Relaxed structures: Y2C2IBr

In a sheet of Y2C2IBr, one Br atom in 4 was replaced by Cl, Se or Te. All runs used one cell of 24 atoms, in which the atoms and the in-plane lattice relaxed.

Cl substituting for Br in a sheet of Y2C2IBr, 1 in 4, relaxed in PBE (GPAW):
24
Lattice="3.8421 7.1551 0 -7.6842 0 0 0 0 19.8037" pbc="T T F"
I -5.762 2.078 6.501
I -1.923 2.078 6.501
I -3.842 5.651 6.502
I 0 5.656 6.505
Y -3.842 0.927 8.635
Y 0 0.924 8.627
Y -1.919 4.501 8.634
Y 1.919 4.501 8.634
C -3.842 3.002 9.703
C 0 2.996 9.69
C -1.921 6.575 9.691
C 1.921 6.575 9.691
C -5.763 0.561 10.379
C -1.921 0.561 10.379
C -3.842 4.144 10.387
C 0 4.137 10.381
Y -5.776 2.627 11.449
Y -1.909 2.627 11.449
Y -3.842 6.224 11.443
Y 0 6.209 11.442
Cl 0 1.551 13.11
Br -3.842 1.528 13.317
Br -1.923 5.114 13.315
Br 1.923 5.114 13.315

Se substituting for Br in a sheet of Y2C2IBr, 1 in 4, relaxed in PBE (GPAW):
24
Lattice="3.8781 7.1443 0 -7.7562 0 0 0 0 19.8037" pbc="T T F"
I -5.816 2.066 6.499
I -1.94 2.066 6.499
I -3.878 5.626 6.499
I 0 5.642 6.498
Y -3.878 0.915 8.616
Y 0 0.904 8.61
Y -1.926 4.491 8.626
Y 1.926 4.491 8.626
C 0 3.014 9.648
C -3.878 3.046 9.685
C -1.934 6.573 9.66
C 1.934 6.573 9.66
C -5.802 0.567 10.351
C -1.954 0.567 10.351
C 0 4.131 10.362
C -3.878 4.151 10.394
Y 0 6.217 11.443
Y -5.888 2.579 11.538
Y -1.868 2.579 11.538
Y -3.878 6.309 11.497
Se 0 1.489 13.229
Br -3.878 1.508 13.299
Br -1.931 5.114 13.278
Br 1.931 5.114 13.278

Te substituting for Br in a sheet of Y2C2IBr, 1 in 4, relaxed in PBE (GPAW):
24
Lattice="3.888 7.1786 0 -7.776 0 0 0 0 19.8037" pbc="T T F"
I -5.832 2.084 6.501
I -1.944 2.084 6.501
I -3.888 5.666 6.503
I 0 5.675 6.498
Y -3.888 0.925 8.611
Y 0 0.922 8.616
Y -1.933 4.52 8.621
Y 1.933 4.52 8.621
C 0 3.036 9.646
C -3.888 3.05 9.666
C -1.942 6.607 9.66
C 1.942 6.607 9.66
C -5.823 0.572 10.34
C -1.953 0.572 10.34
C 0 4.161 10.347
C -3.888 4.157 10.377
Y 0 6.244 11.434
Y -5.881 2.607 11.502
Y -1.895 2.607 11.502
Y -3.888 6.295 11.48
Br -3.888 1.516 13.261
Br -1.931 5.118 13.252
Br 1.931 5.118 13.252
Te 0 1.478 13.492
